Computed properties of GaAl3As2Sb2 (Cm)

The starting structure is that of AlAs (F-43m), with 1/4 of the Al replaced by Ga and 1/2 of the As replaced by Sb in one ordered arrangement.

Method
HSE06: hybrid DFT (our DFT code), gave the structure
r2SCAN: meta-GGA DFT (our DFT code), relaxed for itself
PET-OMat-S: machine-learned potential, relaxed for itself

Computing times, on virtual CPUs of a shared AMD EPYC server
Method | k-points | One run
HSE06 (our DFT code) | 7×7×4 | 64 s on 6 CPUs
r2SCAN (our DFT code) | 7×7×4 | 96 s on 1 CPU
MS2 (GPAW) | 7×7×4 | not given
TM (VASP) | 7×7×4 | not given
DD-PBE0 (VASP) | 4×4×2 | not given
PET-OMat-S | n/a | under 1 s on 1 CPU
One run is the wall time to compute the 8-atom cell from scratch, at fixed geometry with those k-points, plus any analysis of its bands, orbitals and charges, which differs between methods. One run of DD-PBE0 (VASP) leaves out the run for its permittivity.

Spin-orbit coupling is left out of the properties listed below, though the crystal holds Sb.

Properties
Property | Method and value
Band gap (eV) | HSE06 gives 1.11, r2SCAN gives 0.89
Formation energy (eV/atom) | HSE06 gives −0.398, r2SCAN gives −0.390, PET-OMat-S gives −0.269
Volume per atom (Å³) | HSE06 gives 25.98, r2SCAN gives 25.96, PET-OMat-S gives 26.75
Bulk modulus (GPa) | HSE06 gives 64, r2SCAN gives 63, PET-OMat-S gives 56

In HSE06 the gap is direct. WC in the program GPAW disagrees on the band gap, giving 0.40 eV. PBEsol in our DFT code disagrees on the band gap, giving 0.41 eV.

Stability
At 0 K, PBEsol in our DFT code finds no imaginary vibration at the zone centre.

Structure
{"space_group": "Cm (No. 8)", "abc_angstrom": [13.915, 4.186, 7.246], "angles": [90, 100.02, 90], "sites": [["Al", "2a", 0.0079, 0, 0.0033], ["Al", "2a", 0.5076, 0, 0.5018], ["Al", "2a", 0.2411, 0, 0.7475], ["Ga", "2a", 0.7429, 0, 0.2474], ["As", "2a", 0.0613, 0, 0.6871], ["As", "2a", 0.5626, 0, 0.1874], ["Sb", "2a", 0.8135, 0, 0.9377], ["Sb", "2a", 0.3131, 0, 0.4379]]}